Relaxed structures: InAlO3

Films of InAlO3 with (11-20) faces were cut to different thicknesses. Each has the bulk's composition, and bare surfaces. Indices refer to the conventional cell of the ordered crystal (R3m). The in-plane lattice was held at the bulk's, and all atoms relaxed.

InAlO3 (R3m), relaxed in PBEsol (GPAW):
{"group": "R3m", "cell": {"a": 3.249, "c": 17.966}, "sites": [["Al", "3a", 0, 0, 0.6938], ["In", "3a", 0, 0, 0.193], ["O", "3a", 0, 0, 0.0281], ["O", "3a", 0, 0, 0.5884], ["O", "3a", 0, 0, 0.7997]]}

The (11-20) surface of InAlO3 (R3m), 6.5 Å film, relaxed in r2SCAN (VASP):
20
Lattice="6.2668 -0.0002 0 -1.6778 5.3601 0 0 0 17.8693" pbc="T T F"
O 3.849 5.241 5.788
O 1.912 1.802 6.391
In 2.696 3.761 6.458
Al 0.173 1.134 6.615
O -0.768 2.555 6.829
O 1.11 4.398 7.821
In 2.969 1.163 8.133
Al -0.777 3.759 8.095
O 0.568 0.269 8.199
O 3.628 3.287 8.344
O 4.467 0.607 9.526
O -0.271 2.949 9.671
In 2.13 3.843 9.736
Al 0.062 1.079 9.774
O 1.949 1.718 10.049
O -1.607 5.235 11.041
Al -0.666 3.814 11.254
In 3.535 1.081 11.412
O 1.073 4.482 11.478
O 4.688 2.561 12.081

The (11-20) surface of InAlO3 (R3m), 8.1 Å film, relaxed in r2SCAN (VASP):
25
Lattice="6.2668 -0.0002 0 -1.6778 5.3601 0 0 0 19.4924" pbc="T T F"
O 3.839 5.217 5.767
O 1.946 1.74 6.384
In 2.655 3.74 6.431
Al 0.225 1.049 6.638
O -0.688 2.47 6.94
O 1.148 4.45 7.845
In 3.183 1.186 8.083
Al -0.785 3.744 8.132
O 0.458 0.168 8.22
O 3.642 3.277 8.263
O 4.527 0.628 9.746
Al 0.102 1.129 9.746
O 1.893 1.691 9.746
O -0.29 3.028 9.746
In 2.18 3.841 9.746
O 3.642 3.277 11.23
O 0.458 0.168 11.272
In 3.183 1.186 11.41
Al -0.785 3.744 11.36
O 1.148 4.45 11.648
O -0.688 2.47 12.552
Al 0.225 1.049 12.855
O 1.946 1.74 13.109
In 2.655 3.74 13.061
O 3.839 5.217 13.725

The (11-20) surface of InAlO3 (R3m), 9.7 Å film, relaxed in r2SCAN (VASP):
30
Lattice="6.2668 -0.0002 0 -1.6778 5.3601 0 0 0 21.1155" pbc="T T F"
O 4.914 0.169 6.246
O 1.942 1.598 6.359
In 2.441 3.637 6.533
Al 0.161 1.102 6.717
O -0.434 2.711 6.772
In 3.351 1.052 7.963
O 1.159 4.356 8.065
O 0.499 0.151 8.216
O 3.749 3.161 8.16
Al -0.687 3.736 8.163
O 4.638 0.547 9.689
O 1.99 1.663 9.696
Al 0.184 1.112 9.759
O -0.361 2.906 9.779
In 2.432 3.771 9.788
O 0.478 0.226 11.336
In 3.271 1.091 11.328
O 3.799 3.227 11.427
Al -0.655 3.792 11.357
O 1.151 4.343 11.419
O -0.34 2.831 12.899
O 4.588 0.481 12.955
Al 0.152 1.056 12.952
O 1.998 1.676 13.051
In 2.512 3.732 13.152
O 0.404 0.031 14.343
Al -0.678 3.782 14.398
In 3.28 0.957 14.583
O 1.103 4.278 14.756
O 4.075 2.849 14.869

The (11-20) surface of InAlO3 (R3m), 11.4 Å film, relaxed in r2SCAN (VASP):
35
Lattice="6.2668 -0.0002 0 -1.6778 5.3601 0 0 0 22.7386" pbc="T T F"
O 3.874 5.152 5.79
O 1.981 1.668 6.372
In 2.666 3.682 6.429
Al 0.263 0.976 6.662
O -0.621 2.404 6.979
O 1.17 4.373 7.854
In 3.177 1.123 8.08
O 3.685 3.223 8.238
Al -0.737 3.682 8.161
O 0.524 0.116 8.261
O 4.563 0.602 9.674
O 1.913 1.708 9.749
In 2.309 3.832 9.73
Al 0.117 1.137 9.753
O -0.366 2.962 9.811
O 0.352 0.276 11.369
In 3.272 1.204 11.369
O 3.718 3.304 11.369
Al -0.753 3.867 11.369
O 1.071 4.478 11.369
O -0.366 2.962 12.927
Al 0.117 1.137 12.985
O 1.913 1.708 12.99
In 2.309 3.832 13.008
O 4.563 0.602 13.065
O 0.524 0.116 14.478
O 3.685 3.223 14.501
Al -0.737 3.682 14.578
In 3.177 1.123 14.659
O 1.17 4.373 14.885
O -0.621 2.404 15.76
Al 0.263 0.976 16.076
In 2.666 3.682 16.309
O 1.981 1.668 16.367
O 3.874 5.152 16.949

The (11-20) surface of InAlO3 (R3m), 11.4 Å film, relaxed in PBEsol (GPAW):
35
Lattice="6.2755 -0.0011 0 -1.6809 5.37 0 0 0 22.7386" pbc="T T F"
O 3.887 5.138 5.758
O 1.998 1.684 6.367
In 2.69 3.689 6.439
Al 0.259 0.982 6.637
O -0.64 2.422 6.927
O 1.181 4.38 7.85
In 3.154 1.121 8.086
Al -0.729 3.689 8.14
O 0.529 0.122 8.25
O 3.689 3.217 8.244
O 4.554 0.599 9.668
Al 0.11 1.141 9.748
In 2.314 3.839 9.73
O 1.919 1.715 9.755
O -0.363 2.968 9.804
O 0.343 0.274 11.369
In 3.278 1.205 11.369
O 3.714 3.304 11.369
Al -0.756 3.874 11.369
O 1.08 4.489 11.369
O -0.363 2.968 12.935
Al 0.11 1.141 12.991
O 1.919 1.715 12.984
In 2.314 3.839 13.008
O 4.554 0.599 13.07
O 0.529 0.122 14.489
O 3.689 3.217 14.494
Al -0.729 3.689 14.599
In 3.154 1.121 14.652
O 1.181 4.38 14.889
O -0.64 2.422 15.811
Al 0.259 0.982 16.102
In 2.69 3.689 16.299
O 1.998 1.684 16.372
O 3.887 5.138 16.98
